Monoclinic HfNbO4 from first principles

This crystal was built from HfTiO4 (P21; itself made from HfO2 by substitution) by replacing Ti by Nb.

Method
We optimised the atoms and lattice with plane-wave PBEsol in VASP, keeping the symmetry. For comparison we relaxed it with the machine-learned potential MACE-MPA-0.

Computing times, on virtual CPUs of a shared server
Method | k-points | One run
PBEsol (VASP) | 7×7×7 | 4.2 min on 2 CPUs
r2SCAN (VASP) | 7×7×7 | 2.6 min on 12 CPUs
MACE-MPA-0 | n/a | under 1 s on 1 CPU
One run is the wall time to compute the 12-atom cell from scratch, at fixed geometry with those k-points, plus any analysis of its bands, orbitals and charges, which differs between methods.

The density of states is a broadened average over interpolated bands, and can be 20% or more from the value at the Fermi level itself.

Structure
Monoclinic, P21 (No. 4), with a = 4.938 Å, b = 4.986 Å, c = 5.171 Å, β = 90.1°
O 2a (0.078, 0.379, 0.370), 2a (0.060, 0.898, 0.129), 2a (0.461, 0.483, 0.740), 2a (0.556, 0.482, 0.238)
Nb 2a (0.274, 0.245, 0.038)
Hf 2a (0.264, 0.739, 0.463)

Properties
Formation energy (eV/atom): PBEsol gives −3.080, MACE-MPA-0 gives −3.098
Volume per atom (Å³): PBEsol gives 10.61, MACE-MPA-0 gives 11.05
Bulk modulus (GPa): MACE-MPA-0 gives 216
Density of states within 0.4 eV of E_F (states/eV per atom): PBEsol gives 0.46

It has no band gap in PBEsol, and the states at the Fermi level are mainly Nb d.

Stability
At 0 K, MACE-MPA-0 finds no imaginary vibration at the zone centre.